Relaxed structures: LiScS2

Biaxial strain was applied to LiScS2 in the (0001) plane. Positive strain is tensile. Indices refer to the conventional cell of the ordered crystal (P3m1). The atoms and the rest of the lattice relaxed, so that the only stress is the imposed one.

LiScS2 (P3m1), relaxed in PBE+D3(BJ) (GPAW):
{"group": "P3m1", "cell": {"a": 3.927, "c": 18.269}, "sites": [["Li", "1a", 0, 0, 0.6249], ["Li", "1b", "1/3", "2/3", 0.5278], ["Li", "1b", "1/3", "2/3", 0.9439], ["S", "1a", 0, 0, 0.4954], ["S", "1a", 0, 0, 0.8165], ["S", "1b", "1/3", "2/3", 0.1558], ["S", "1b", "1/3", "2/3", 0.6684], ["S", "1c", "2/3", "1/3", 0.3166], ["S", "1c", "2/3", "1/3", 0.9755], ["Sc", "1a", 0, 0, 0.3671], ["Sc", "1c", "2/3", "1/3", 0.1018], ["Sc", "1c", "2/3", "1/3", 0.7563]]}

LiScS2 (P3m1), -1% biaxial strain in the (0001) plane, relaxed in PBE+D3(BJ) (GPAW):
{"group": "P3m1", "cell": {"a": 3.887, "c": 18.441}, "sites": [["Li", "1a", 0, 0, 0.6239], ["Li", "1b", "1/3", "2/3", 0.5285], ["Li", "1b", "1/3", "2/3", 0.9423], ["S", "1a", 0, 0, 0.4956], ["S", "1a", 0, 0, 0.817], ["S", "1b", "1/3", "2/3", 0.1567], ["S", "1b", "1/3", "2/3", 0.6683], ["S", "1c", "2/3", "1/3", 0.3163], ["S", "1c", "2/3", "1/3", 0.976], ["Sc", "1a", 0, 0, 0.3684], ["Sc", "1c", "2/3", "1/3", 0.1011], ["Sc", "1c", "2/3", "1/3", 0.7557]]}

LiScS2 (P3m1), +1% biaxial strain in the (0001) plane, relaxed in PBE+D3(BJ) (GPAW):
{"group": "P3m1", "cell": {"a": 3.966, "c": 18.079}, "sites": [["Li", "1a", 0, 0, 0.626], ["Li", "1b", "1/3", "2/3", 0.527], ["Li", "1b", "1/3", "2/3", 0.9455], ["S", "1a", 0, 0, 0.495], ["S", "1a", 0, 0, 0.8162], ["S", "1b", "1/3", "2/3", 0.1549], ["S", "1b", "1/3", "2/3", 0.6686], ["S", "1c", "2/3", "1/3", 0.3166], ["S", "1c", "2/3", "1/3", 0.975], ["Sc", "1a", 0, 0, 0.3655], ["Sc", "1c", "2/3", "1/3", 0.1026], ["Sc", "1c", "2/3", "1/3", 0.7572]]}

LiScS2 (P3m1), +2% biaxial strain in the (0001) plane, relaxed in PBE+D3(BJ) (GPAW):
{"group": "P3m1", "cell": {"a": 4.005, "c": 17.863}, "sites": [["Li", "1a", 0, 0, 0.6273], ["Li", "1b", "1/3", "2/3", 0.5262], ["Li", "1b", "1/3", "2/3", 0.9473], ["S", "1a", 0, 0, 0.4944], ["S", "1a", 0, 0, 0.816], ["S", "1b", "1/3", "2/3", 0.1539], ["S", "1b", "1/3", "2/3", 0.6688], ["S", "1c", "2/3", "1/3", 0.3163], ["S", "1c", "2/3", "1/3", 0.9744], ["Sc", "1a", 0, 0, 0.3636], ["Sc", "1c", "2/3", "1/3", 0.1036], ["Sc", "1c", "2/3", "1/3", 0.7582]]}

LiScS2 (P3m1), +2% biaxial strain in the (0001) plane, other dimensions held, relaxed in PBE+D3(BJ) (GPAW):
{"group": "P3m1", "cell": {"a": 4.005, "c": 18.276}, "sites": [["Li", "1a", 0, 0, 0.6258], ["Li", "1b", "1/3", "2/3", 0.5268], ["Li", "1b", "1/3", "2/3", 0.9491], ["S", "1a", 0, 0, 0.4952], ["S", "1a", 0, 0, 0.8127], ["S", "1b", "1/3", "2/3", 0.1525], ["S", "1b", "1/3", "2/3", 0.6675], ["S", "1c", "2/3", "1/3", 0.3199], ["S", "1c", "2/3", "1/3", 0.9757], ["Sc", "1a", 0, 0, 0.367], ["Sc", "1c", "2/3", "1/3", 0.1023], ["Sc", "1c", "2/3", "1/3", 0.7554]]}
